Cubic MoReIrGe from first principles

MoReIrGe was modelled from MoMnIrGe (F-43m) by replacing Mn by Re.

Method
Structure relaxed by r2SCAN in our DFT code. Relaxed separately: PBEsol (our DFT code) and the machine-learned potential PET-OMat-S.

Computing times, on virtual CPUs of a shared AMD EPYC server
Method | k-points | One run
r2SCAN (our DFT code) | 11×11×11 | 32 s on 1 CPU
r2SCAN (VASP) | 11×11×11 | not given
PBEsol (our DFT code) | 11×11×11 | 22 s on 1 CPU
rSCAN (GPAW) | 11×11×11 | not given
OFR2 (VASP) | 11×11×11 | not given
PET-OMat-S | n/a | under 1 s on 1 CPU
One run is the wall time to compute the 4-atom cell from scratch, at fixed geometry with those k-points, plus any analysis of its bands, orbitals and charges, which differs between methods.

A machine-learned potential finds that this structure, once disturbed, distorts and gains at least 178 meV per atom. r2SCAN: This metal's shear constants change too much with the k-mesh or smearing to give. The density of states is a broadened average over interpolated bands, and can be 20% or more from the value at the Fermi level itself.

Structure
The crystal is cubic, F-43m (No. 216), with a = 6.182 Å. Its sites are Re 4c (1/4, 1/4, 1/4); Ge 4d (1/4, 1/4, 3/4); Mo 4a (0, 0, 0); Ir 4b (0, 0, 1/2).

Properties
Property | r2SCAN | PBEsol | PET-OMat-S
Formation energy (eV/atom) | 0.283 | 0.236 | 0.240
Volume per atom (Å³) | 14.77 | 14.61 | 15.17
Bulk modulus (GPa) | n/a | n/a | 242
Density of states at E_F (states/eV per atom) | 1.01 | 1.04 | n/a
Shear modulus (GPa) | n/a | n/a | 14
Highest phonon at Γ (cm⁻¹) | n/a | 213 | 191

It has no band gap in r2SCAN, and the states at the Fermi level are mainly Re d and Ir d. The hybrid HSE06 in our DFT code has no result, as its electronic state failed the program's own checks. The hybrid HISS in our DFT code has no result, as its electronic state failed the program's own checks.

Stability
At 0 K, local-orbital LDA in the program SIESTA finds no imaginary vibration at the zone centre, though PET-OMat-S finds it unstable, with imaginary vibration in a supercell of 32 atoms (down to 74i cm⁻¹). In r2SCAN it is unstable against its elements.